Computed properties of In2AlGaO4 (C2)

In2AlGaO4 was modelled from InAlS2 (P-1) by replacing 50% of the Al by Ga in an ordered pattern, then replacing S by O.

How was it computed?
We optimised the atoms and lattice with plane-wave PBEsol in our DFT code, keeping the symmetry. For comparison we relaxed it with the machine-learned potential MACE-MPA-0 and r2SCAN (VASP).

Computing times, on virtual CPUs of a shared AMD EPYC server
Method | k-points | One run
PBEsol (our DFT code) | 6×5×5 | 45 s on 1 CPU
r2SCAN (VASP) | 6×5×5 | not given
HSE06 (our DFT code) | 6×5×5 | 2.4 min on 2 CPUs
MACE-MPA-0 | n/a | under 1 s on 1 CPU
One run is the wall time to compute the 8-atom cell from scratch, at fixed geometry with those k-points, plus any analysis of its bands, orbitals and charges, which differs between methods.

The cell's proportions changed by 25% as it relaxed. A machine-learned potential finds that this structure, once disturbed, distorts and gains at least 97 meV per atom.

What does the calculation predict?
Property | Method and value
Formation energy (eV/atom) | PBEsol gives −1.612, MACE-MPA-0 gives −1.754, r2SCAN gives −1.789
Volume per atom (Å³) | PBEsol gives 16.50, MACE-MPA-0 gives 18.34, r2SCAN gives 16.48
Highest TO phonon at Γ (cm⁻¹) | PBEsol gives 732, MACE-MPA-0 gives 707

It has no band gap in PBEsol. It has none in HSE06 either.

What is known of its stability?
At 0 K, PBEsol finds a vibration that is very soft or unstable.

Where are the atoms?
The crystal is monoclinic (C2). Its primitive cell in JSON:
{"lattice_angstrom": [[-5.1279, -0.3889, -0.4052], [-2.1802, -0.5078, 4.9053], [-2.1736, 4.9192, -0.3876]], "species": ["Ga", "Al", "O", "O", "O", "O", "In", "In"], "fractional": [[0.25, 0.9744, 0.5256], [0.75, 0.0215, 0.4785], [0.0536, 0.7448, 0.5113], [0.929, 0.252, 0.4802], [0.4464, 0.9887, 0.7552], [0.571, 0.0198, 0.248], [0.25, 0.3942, 0.1058], [0.75, 0.6045, 0.8955]]}